PtCuAl3 (P-3m1)

The starting structure is that of Pt2Al3 (P-3m1), with 1/2 of the Pt replaced by Cu in one ordered arrangement.

How was it computed?
PBE: plane-wave DFT (VASP), gave the structure
SevenNet-l3i5: machine-learned potential, relaxed for itself

Computing times, on virtual CPUs of a shared server
Method | k-points | One run
PBE (VASP) | 8×8×3 | not given
r2SCAN (GPAW) | 8×8×3 | 2.2 min on 6 CPUs
SevenNet-l3i5 | n/a | 1.1 s on 1 CPU
One run is the wall time to compute the 10-atom cell from scratch, at fixed geometry with those k-points, plus any analysis of its bands, orbitals and charges, which differs between methods.

The density of states is a broadened average over interpolated bands, and can be 20% or more from the value at the Fermi level itself.

Where are the atoms?
The crystal is trigonal (P-3m1). Its primitive cell in extended XYZ format, in Å:
10
Lattice="4.2405 0 0 -2.1203 3.6724 0 0 0 10.1429" pbc="T T T"
Al 0 0 7.731
Al 0 2.448 0.74
Al 2.12 1.224 9.403
Al 0 0 2.412
Al 0 2.448 5.777
Al 2.12 1.224 4.366
Cu 0 2.448 3.345
Cu 2.12 1.224 6.798
Pt 0 2.448 8.349
Pt 2.12 1.224 1.793

What does the calculation predict?
Method | Formation energy (eV/atom) | Volume per atom (Å³) | Bulk modulus (GPa) | Density of states at E_F (states/eV per atom)
PBE | −0.616 | 15.80 | n/a | 0.18
SevenNet-l3i5 | −0.642 | 15.74 | 125 | n/a

It has no band gap in PBE. The force field EAM disagrees on the bulk modulus, giving 89 GPa.

What is known of its stability?
At 0 K, SevenNet-l3i5 finds no imaginary vibration in a supercell of 40 atoms.